Computed properties of WMoAl2 (Pmm2)

This crystal was modelled from WMoIr2 (Pmm2; itself made from WIr by substitution) by replacing Ir by Al.

How was it computed?
The geometry is from PBEsol (Quantum ESPRESSO, 50 Ry cutoff) under symmetry constraints. Single-point runs followed with r2SCAN (VASP). Values from the machine-learned potential PET-OMat-S and PBE (VASP) follow a separate relaxation.

Computing times, on virtual CPUs of a shared server
Method | k-points | One run
PBEsol (Quantum ESPRESSO) | 13×8×7 | 93 s on 2 CPUs
PBE (VASP) | 13×8×7 | not given
r2SCAN (VASP) | 13×8×7 | not given
PET-OMat-S | n/a | under 1 s on 1 CPU
One run is the wall time to compute the 4-atom cell from scratch, at fixed geometry with those k-points, plus any analysis of its bands, orbitals and charges, which differs between methods.

A machine-learned potential finds that this structure, once disturbed, distorts and gains at least 42 meV per atom. The density of states is a broadened average over interpolated bands, and can be 20% or more from the value at the Fermi level itself. The Fermi velocity is from interpolated bands, which at times puts it 10 to 20% too low.

What does the calculation predict?
Property | PBEsol | PET-OMat-S | r2SCAN | PBE
Formation energy (eV/atom) | −0.029 | −0.043 | n/a | −0.037
Volume per atom (Å³) | 15.03 | 15.41 | n/a | 15.39
Density of states at E_F (states/eV per atom) | 0.55 | n/a | 0.50 | 0.56
Highest phonon at Γ (cm⁻¹) | n/a | 337 | n/a | 349
Mean Fermi velocity (10⁵ m/s) | 5.2 | n/a | 5.7 | 5.2

It has no band gap in PBEsol, and the states at the Fermi level are mainly Mo d and W d.

What is known of its stability?
At 0 K, PBE finds it unstable against strain.

Where are the atoms?
data_WMoAl2
_symmetry_space_group_name_H-M 'Pmm2'
_symmetry_Int_Tables_number 25
_cell_length_a 2.702
_cell_length_b 4.54
_cell_length_c 4.9
_cell_angle_alpha 90
_cell_angle_beta 90
_cell_angle_gamma 90
loop_
_atom_site_label
_atom_site_fract_x
_atom_site_fract_y
_atom_site_fract_z
Mo1 0 0 0.1491
W1 0 0.5 0.8514
Al1 0.5 0 0.6517
Al2 0.5 0.5 0.3478